Sr2SnPtO6 (Fm-3m)

This crystal was derived from Sr2TiPtO6 (Fm-3m) by replacing Ti by Sn.

We optimised the atoms and lattice with plane-wave r2SCAN in VASP, keeping the symmetry. We then ran the hybrid HSE06 (VASP) on the result. For comparison we relaxed it with PBEsol (GPAW) and the machine-learned potential PET-OMAD-S.

Computing times, on virtual CPUs of a shared Intel Xeon server
Method | k-points | One run
r2SCAN (VASP) | 7×7×7 | not given
PBEsol (GPAW) | 7×7×7 | 2.8 min on 2 CPUs
rSCAN (GPAW) | 7×7×7 | 8.9 min on 8 CPUs
HSE06 (VASP) | 6×6×6 | not given
sX-LDA (VASP) | 4×4×4 | not given
PET-OMAD-S | n/a | under 1 s on 1 CPU
One run is the wall time to compute the 10-atom cell from scratch, at fixed geometry with those k-points, plus any analysis of its bands, orbitals and charges, which differs between methods. HSE06 (VASP) takes its exact exchange from every second k-point along each axis.

A machine-learned potential finds that this structure, once disturbed, distorts and gains at least 67 meV per atom. Spin-orbit coupling is left out of the properties listed below, though the crystal holds Pt. Optical values are for the mean permittivity over polarisations, from direct transitions, broadened by 0.1 eV or more, and lack excitons, local fields and phonons. They have a k-mesh of their own (12×12×12), which can leave them a few per cent off. For HSE06 they come from the transitions of r2SCAN, all moved by the difference between the direct gaps, which can jump by a few tenths of an eV where that gap changes its k-point or its bands. The onset of absorption is not the band gap. In tests on known crystals, it was typically 23% too low in PBEsol and 8% too low in r2SCAN, but 9% too high with the hybrid HSE06. In tests on transparent crystals, the index at 589 nm was typically 11% too high in PBEsol and 6% too high in r2SCAN, and 3 or 4% off with the hybrid HSE06.

Band gap (eV): r2SCAN gives 0.27, HSE06 gives 1.50, PBEsol gives 0.00
Formation energy (eV/atom): r2SCAN gives −2.040, PBEsol gives −1.864
Volume per atom (Å³): r2SCAN gives 12.99, PBEsol gives 12.79, PET-OMAD-S gives 12.83
Onset of strong absorption (10 per μm), in eV: r2SCAN gives 2.93, HSE06 gives 3.96
Reflectance at 589 nm (%): r2SCAN gives 17.4, HSE06 gives 14.3, PBEsol gives 17.7
Refractive index at 589 nm: r2SCAN gives 2.43, HSE06 gives 2.22, PBEsol gives 2.45

The r2SCAN gap is so narrow that the bands may be crossed or inverted.

At 0 K, PBEsol in the program VASP finds it unstable, with imaginary vibration at the zone centre (down to 228i cm⁻¹).

The crystal is cubic (Fm-3m). Its primitive cell in POSCAR format:
Sr2SnPtO6
1.0
0 4.0192 4.0192
4.0192 0 4.0192
4.0192 4.0192 0
O Sn Sr Pt
6 1 2 1
Direct
0.751 0.249 0.249
0.249 0.751 0.751
0.249 0.751 0.249
0.751 0.249 0.751
0.249 0.249 0.751
0.751 0.751 0.249
0.5 0.5 0.5
0.25 0.25 0.25
0.75 0.75 0.75
0 0 0

Sn has 6 O at 2.02 Å; Pt has 6 O at 2.00 Å.